Relaxed structures: TaNb3P4

In TaNb3P4, every P atom was replaced by N, Sb or Bi. Each began in the structure of TaNb3P4, and the atoms and the lattice relaxed within its symmetry.

TaNb3P4 (Pmm2), relaxed in PBEsol (Quantum ESPRESSO):
{"group": "Pmm2", "cell": {"a": 3.314, "b": 3.32, "c": 11.288}, "sites": [["Nb", "1a", 0, 0, 0.4999], ["Nb", "1c", 0.5, 0, 0.7504], ["Nb", "1d", 0.5, 0.5, 0.0004], ["P", "1a", 0, 0, 0.0827], ["P", "1b", 0, 0.5, 0.8326], ["P", "1c", 0.5, 0, 0.3322], ["P", "1d", 0.5, 0.5, 0.5826], ["Ta", "1b", 0, 0.5, 0.2497]]}

TaNb3N4 (Pmm2), relaxed in PBEsol (Quantum ESPRESSO):
{"group": "Pmm2", "cell": {"a": 2.886, "b": 2.887, "c": 10.234}, "sites": [["N", "1a", 0, 0, 0.9155], ["N", "1b", 0, 0.5, 0.6702], ["N", "1c", 0.5, 0, 0.1675], ["N", "1d", 0.5, 0.5, 0.4179], ["Nb", "1a", 0, 0, 0.4994], ["Nb", "1b", 0, 0.5, 0.2495], ["Nb", "1d", 0.5, 0.5, 0.9994], ["Ta", "1c", 0.5, 0, 0.7502]]}
